Orthorhombic NiPd4In from first principles

This crystal was modelled from AuAg4In (Cmmm) by replacing Ag by Pd, then replacing Au by Ni.

Method
Structure relaxed by r2SCAN in our DFT code. Also run on that structure: PBEsol+SOC (VASP). Relaxed separately: PBEsol (our DFT code) and the machine-learned potential PET-OMat-S.

Computing times, on virtual CPUs of a shared AMD EPYC server
Method | k-points | One run
r2SCAN (our DFT code) | 11×11×10 | 2.7 min on 2 CPUs
PBEsol (our DFT code) | 11×11×10 | 2.1 min on 1 CPU
PBEsol+SOC (VASP) | 11×11×10 | not given
r2SCAN+rVV10 (our DFT code) | 11×11×10 | 64 s on 2 CPUs
PET-OMat-S | n/a | under 1 s on 1 CPU
PBEsol+DMFT (w2dynamics) | 8×10×10 | not given
One run is the wall time to compute the 6-atom cell from scratch, at fixed geometry with those k-points, plus any analysis of its bands, orbitals and charges, which differs between methods. DMFT's k-points and times are for primitive cells, which can have fewer atoms, and one run covers its bands and all the iterations of its loop.

r2SCAN tends to overstate a metal's moments. The density of states is a broadened average over interpolated bands, and can be 20% or more from the value at the Fermi level itself. The spins were started parallel, and another order may lie lower.

Structure
The crystal is orthorhombic (Cmmm). Its primitive cell in JSON:
{"lattice_angstrom": [[2.0044, -5.5917, 0.0], [2.0044, 5.5917, 0.0], [0.0, 0.0, 4.0075]], "species": ["Pd", "Pd", "Pd", "Pd", "In", "Ni"], "fractional": [[0.6626, 0.3374, 0.0], [0.3374, 0.6626, 0.0], [0.8376, 0.1624, 0.5], [0.1624, 0.8376, 0.5], [0.5, 0.5, 0.5], [0.0, 0.0, 0.0]]}

Properties
Property | r2SCAN | PBEsol | PBEsol+SOC | PET-OMat-S
Formation energy (eV/atom) | −0.270 | −0.241 | n/a | −0.243
Spin moment per atom (μB) | 0.19 | 0.11 | 0.12 | n/a
Volume per atom (Å³) | 14.97 | 14.59 | n/a | 15.32
Bulk modulus (GPa) | 166 | 183 | n/a | 150
Density of states at E_F (states/eV per atom) | 0.66 | 0.94 | 0.95 | n/a
Shear modulus (GPa) | 52 | 58 | n/a | 45

It has no band gap in r2SCAN, and the states at the Fermi level are mainly Pd d and Ni d. Dynamical mean-field theory (PBEsol+DMFT in w2dynamics; U = 8.5 eV and J = 0.93 eV on Ni d; U = 5.1 eV and J = 0.7 eV on Pd d) describes the paramagnet at 600 K. Such results depend on U and J. The paramagnet is a metal whose quasiparticles are damped, so its mass enhancement is rough. It has a mass enhancement of 2.8 and unscreened d moments of up to 0.8 μB.

Stability
At 0 K, PBEsol finds no imaginary vibration at the zone centre.